Tetragonal KAlS2 from first principles

KAlS2 was modelled from LiAlS2 (P-4m2) by replacing Li by K.

VASP relaxed the cell in HSE06, with PBE PAW potentials (Al, S, K_sv), a 520 eV cutoff, Gaussian smearing of 0.02 eV, 25% exact exchange screened at 0.2 1/Å, and energies, forces and stresses corrected to twice the k-points along each axis by r2SCAN's change. That geometry also served for RPA@r2SCAN (VASP). A copy was also relaxed with r2SCAN (VASP).

Computing times, on virtual CPUs of a shared Intel Xeon server
Method | k-points | One run
HSE06 (VASP) | 6×6×4 | not given
r2SCAN (VASP) | 8×8×5 | not given
r2SCAN+D3(BJ) (GPAW) | 8×8×5 | 62 s on 2 CPUs
r2SCANh (VASP) | 4×4×3 | not given
RPA@r2SCAN (VASP) | n/a | not given
HSE06+BSE (VASP) | 7×7×5 | not given
One run is the wall time to compute the 4-atom cell from scratch, at fixed geometry with those k-points, plus any analysis of its bands, orbitals and charges, which differs between methods. Semilocal runs correct the energies, forces and stresses of HSE06 (VASP) and r2SCANh (VASP) for a coarse k-mesh, and a single run's time leaves them out. The time of a method with +BSE in its name includes its semilocal bands and screening, but not the run whose gap it borrows. The RPA's time for a cell covers about twenty starts of its program, on the primitive cell and several k-meshes, which count as one run.

The cell's proportions changed by 25% as it relaxed. A machine-learned potential finds that this structure, once disturbed, distorts and gains at least 93 meV per atom. The formation energy's elemental references include the S8 molecule. The RPA's numerical error is about 5 meV per atom in a crystal with a clear gap and 15 in one without, or at times three times that, so it doesn't resolve smaller differences.

The crystal is tetragonal (P-4m2). Its primitive cell in extended XYZ format, in Å:
4
Lattice="3.769 0 0 0 3.769 0 0 0 7.3527" pbc="T T T"
K 0 0 0
Al 1.884 1.884 3.676
S 0 1.884 2.382
S 1.884 0 4.97

Method | Band gap (eV) | Formation energy (eV/atom) | Volume per atom (Å³) | Harmonic-mean electron mass (m_e)
HSE06 | 2.99 | −1.239 | 26.11 | n/a
r2SCAN | 2.39 | −1.333 | 26.04 | 0.345
RPA@r2SCAN | n/a | −1.461 | n/a | n/a

In HSE06 the gap is indirect; the valence edge is mainly S p; the conduction edge is mainly S s and Al s. GAM in the program VASP disagrees on the formation energy, giving −0.772 eV/atom. Excitons were added by the Bethe-Salpeter equation (HSE06+BSE, in VASP), on r2SCAN bands moved rigidly to the gap of HSE06. The equation's k-mesh and limited bands can put its refractive index 5% off, or 10% near the absorption edge. HSE06's gap is often 1 to 3 eV too narrow in a wide-gap crystal, and about 1 eV in a thin film, which puts the excitons too low by as much, and an index up to 15% too high. In HSE06+BSE, the mean refractive index at 589 nm is 2.18.

At 0 K, PBEsol in the program GPAW finds it unstable against strain, though r2SCAN finds no imaginary vibration at the zone centre.